Relaxed structures: V4MoRh5

The amount of Nb in V4MoRh5 was varied, by putting it in place of one V atom (site 2 of 2) in cells of 20 and 10 atoms. In each cell the atoms and the lattice relaxed.

V4MoRh5 (P4/mmm), relaxed in LDA (VASP):
{"group": "P4/mmm", "cell": {"a": 2.681, "c": 18.275}, "sites": [["Mo", "1a", 0, 0, 0], ["Rh", "1d", 0.5, 0.5, 0.5], ["Rh", "2h", 0.5, 0.5, 0.1066], ["Rh", "2h", 0.5, 0.5, 0.3032], ["V", "2g", 0, 0, 0.2046], ["V", "2g", 0, 0, 0.4016]]}

V4MoRh5 (P4/mmm), relaxed in r2SCAN+SOC (our DFT code):
{"group": "P4/mmm", "cell": {"a": 2.716, "c": 18.462}, "sites": [["Mo", "1a", 0, 0, 0], ["Rh", "1d", 0.5, 0.5, 0.5], ["Rh", "2h", 0.5, 0.5, 0.1063], ["Rh", "2h", 0.5, 0.5, 0.3032], ["V", "2g", 0, 0, 0.2045], ["V", "2g", 0, 0, 0.4016]]}

Nb substituting for V (site 2 of 2) in V4MoRh5 (P4/mmm), 12.5% Nb, relaxed in r2SCAN (our DFT code):
20
Lattice="-2.7299 2.7299 0 -2.7299 -2.7299 0 2.7299 0 18.5661" pbc="T T T"
Rh -1.365 -1.365 1.942
Rh -1.365 1.365 1.942
V -2.73 0 3.736
V 0 0 3.739
Rh -1.365 -1.365 5.506
Rh -1.365 1.365 5.506
V -2.73 0 7.455
Nb 0 0 7.455
Rh -1.365 -1.365 9.413
Rh -1.365 1.365 9.413
V -2.73 0 11.171
V 0 0 11.168
Rh -1.365 -1.365 12.964
Rh -1.365 1.365 12.964
V -2.73 0 14.788
V 0 0 14.79
Rh -1.365 -1.365 16.594
Rh -1.365 1.365 16.594
Mo -2.73 0 18.544
Mo 0 0 18.544

Nb substituting for V (site 2 of 2) in V4MoRh5 (P4/mmm), 12.5% Nb, relaxed in PBEsol (our DFT code):
20
Lattice="-2.7126 2.7126 0 -2.7126 -2.7126 0 2.7126 0 18.4961" pbc="T T T"
Rh -1.356 -1.356 1.926
Rh -1.356 1.356 1.926
V -2.713 0 3.719
V 0 0 3.726
Rh -1.356 -1.356 5.489
Rh -1.356 1.356 5.489
V -2.713 0 7.425
Nb 0 0 7.427
Rh -1.356 -1.356 9.371
Rh -1.356 1.356 9.371
V -2.713 0 11.13
V 0 0 11.124
Rh -1.356 -1.356 12.923
Rh -1.356 1.356 12.923
V -2.713 0 14.735
V 0 0 14.737
Rh -1.356 -1.356 16.534
Rh -1.356 1.356 16.534
Mo -2.713 0 18.475
Mo 0 0 18.475

Nb substituting for V (site 2 of 2) in V4MoRh5 (P4/mmm), 12.5% Nb, relaxed in r2SCAN+SOC (our DFT code):
20
Lattice="-2.7301 2.7301 0 -2.7301 -2.7301 0 2.7301 0 18.5688" pbc="T T T"
Rh -1.365 -1.365 1.942
Rh -1.365 1.365 1.942
V -2.73 0 3.736
V 0 0 3.739
Rh -1.365 -1.365 5.507
Rh -1.365 1.365 5.507
V -2.73 0 7.456
Nb 0 0 7.457
Rh -1.365 -1.365 9.413
Rh -1.365 1.365 9.413
V -2.73 0 11.172
V 0 0 11.17
Rh -1.365 -1.365 12.967
Rh -1.365 1.365 12.967
V -2.73 0 14.791
V 0 0 14.792
Rh -1.365 -1.365 16.596
Rh -1.365 1.365 16.596
Mo -2.73 0 18.546
Mo 0 0 18.546

Nb substituting for V (site 2 of 2) in V4MoRh5 (P4/mmm), 12.5% Nb, relaxed in HSE06 (our DFT code):
20
Lattice="-2.7115 2.7115 0 -2.7115 -2.7115 0 2.7115 0 18.5265" pbc="T T T"
Rh -1.356 -1.356 1.935
Rh -1.356 1.356 1.935
V -2.711 0 3.728
V 0 0 3.722
Rh -1.356 -1.356 5.498
Rh -1.356 1.356 5.498
V -2.711 0 7.445
Nb 0 0 7.436
Rh -1.356 -1.356 9.386
Rh -1.356 1.356 9.386
V -2.711 0 11.137
V 0 0 11.148
Rh -1.356 -1.356 12.93
Rh -1.356 1.356 12.93
V -2.711 0 14.761
V 0 0 14.764
Rh -1.356 -1.356 16.572
Rh -1.356 1.356 16.572
Mo -2.711 0 18.503
Mo 0 0 18.504

Nb substituting for V (site 2 of 2) in V4MoRh5 (P4/mmm), 25% Nb, relaxed in r2SCAN (our DFT code):
10
Lattice="2.7459 0 0 0 2.7459 0 0 0 18.6325" pbc="T T T"
Rh 1.373 1.373 1.911
V 0 0 3.705
Rh 1.373 1.373 5.435
Nb 0 0 7.481
Rh 1.373 1.373 9.53
V 0 0 11.252
Rh 1.373 1.373 13.05
V 0 0 14.859
Rh 1.373 1.373 16.662
Mo 0 0 18.595

Nb substituting for V (site 2 of 2) in V4MoRh5 (P4/mmm), 25% Nb, relaxed in PBEsol (our DFT code):
10
Lattice="2.7287 0 0 0 2.7287 0 0 0 18.5593" pbc="T T T"
Rh 1.364 1.364 1.898
V 0 0 3.692
Rh 1.364 1.364 5.419
Nb 0 0 7.451
Rh 1.364 1.364 9.487
V 0 0 11.205
Rh 1.364 1.364 13.001
V 0 0 14.802
Rh 1.364 1.364 16.599
Mo 0 0 18.523

Nb substituting for V (site 2 of 2) in V4MoRh5 (P4/mmm), 25% Nb, relaxed in LDA (VASP):
10
Lattice="2.7102 0 0 0 2.7102 0 0 0 18.4484" pbc="T T T"
Rh 1.355 1.355 1.892
V 0 0 3.673
Rh 1.355 1.355 5.384
Nb 0 0 7.407
Rh 1.355 1.355 9.435
V 0 0 11.138
Rh 1.355 1.355 12.923
V 0 0 14.71
Rh 1.355 1.355 16.491
Mo 0 0 18.412

Nb substituting for V (site 2 of 2) in V4MoRh5 (P4/mmm), 25% Nb, relaxed in r2SCAN+SOC (our DFT code):
10
Lattice="2.7466 0 0 0 2.7466 0 0 0 18.6297" pbc="T T T"
Rh 1.373 1.373 1.91
V 0 0 3.704
Rh 1.373 1.373 5.434
Nb 0 0 7.48
Rh 1.373 1.373 9.529
V 0 0 11.25
Rh 1.373 1.373 13.047
V 0 0 14.856
Rh 1.373 1.373 16.659
Mo 0 0 18.592

Nb substituting for V (site 2 of 2) in V4MoRh5 (P4/mmm), 25% Nb, relaxed in HSE06 (our DFT code):
10
Lattice="2.7295 0 0 0 2.7295 0 0 0 18.5467" pbc="T T T"
Rh 1.365 1.365 1.901
V 0 0 3.689
Rh 1.365 1.365 5.423
Nb 0 0 7.447
Rh 1.365 1.365 9.468
V 0 0 11.196
Rh 1.365 1.365 12.989
V 0 0 14.792
Rh 1.365 1.365 16.592
Mo 0 0 18.511
